Sr3Mn2SbO8 (Pmm2)

The starting structure is that of Sr3Fe2TlO8 (Pmm2), with Fe replaced by Mn, and Tl replaced by Sb.

VASP relaxed the atoms and the lattice in PBE+U, with PBE PAW potentials (O, Mn_pv, Sr_sv, Sb), a 520 eV cutoff, Gaussian smearing of 0.05 eV, U = 3.9 eV on Mn d and 6×2×6 k-points along the computed cell's own vectors. r2SCAN was run once at that geometry, with no U, from the same starting spins. The spins are collinear and spin–orbit coupling is left out, so no moment has an orbital part. An atom's moment is the part within a sphere round it, so the atoms' moments needn't add up to the cell's. In a test, such moments on V to Ni lay typically 0.2 to 0.4 μB from measured ordered moments. In a test, a search of spin orders like the one below ended with antiparallel spins for three in four known antiferromagnets, and with parallel ones for seven in eight ferromagnets.

Computing times, on virtual CPUs of a shared Intel Xeon server
Method | k-points | Work | Runs | Total CPU time
PBE+U (VASP) | 6×2×6 | 1 cell of 14 atoms, relaxed | 9 | 4 h
r2SCAN (VASP) | 6×2×6 | 1 cell of 14 atoms, fixed geometry | 1 | 32 min
A total includes any relaxation, mostly from another method's geometry, and further runs for band edges, spin states, other properties or references, whose cells and meshes can differ.

In a metal, r2SCAN tends to overstate moments. The PBE+U formation energy is against the pure elements, each relaxed by the same method but with no U on Mn. It includes the fitted corrections of Wang et al. (2021) that the Materials Project uses: −0.687 eV for each O and −1.668 eV for each Mn. In a test on known compounds, such values lay typically 0.05 eV per atom from measured enthalpies, and over 0.18 in one case of ten. It doesn't show whether the crystal is stable against other compounds.

The crystal is orthorhombic, Pmm2 (No. 25), with a = 3.864 Å, b = 12.661 Å, c = 3.901 Å. These and the sites are of the conventional cell, and the computed one has 14 atoms.

Element | Site | Position | Spin moment in PBE+U (μB) | Spin moment in r2SCAN (μB)
O | 2h | 1/2, 0.3367, 0.0131 | −0.05 | 0.02
O | 2g | 0, 0.3367, 0.5149 | −0.06 | 0.01
O | 1b | 0, 1/2, 0.0153 | −0.08 | 0.00
O | 2g | 0, 0.1651, 0.0210 | −0.08 | −0.06
O | 1c | 1/2, 0, 0.2604 | −0.01 | 0.00
Mn | 2g | 0, 0.3451, 0.0147 | 3.66 | 3.42
Sr | 2h | 1/2, 0.2033, 0.5027 | 0.00 | 0.00
Sr | 1d | 1/2, 1/2, 0.5155 | 0.01 | 0.00
Sb | 1a | 0, 0, 0.0020 | −0.03 | −0.02

Net spin moment of the 14-atom cell: PBE+U gives 7.00 μB, r2SCAN gives 6.97 μB
Formation energy: PBE+U gives −2.482 eV/atom
Volume: PBE+U gives 13.63 Å³ per atom

In PBE+U the state given has parallel spins, and no gap or one of under 0.1 eV. Its spins started with sizes of 5 μB on Mn. The crystal was first relaxed from a start with parallel spins, and two other patterns of signs were then tried at that geometry. The first state is the one given. The nearest other had antiparallel spins that cancel, and lay 39 meV per atom of Mn above it. An order that wasn't tried may lie lower. The relaxation kept the symmetry of the atoms and their starting spins. Any distortions of under 0.02 Å were then averaged out.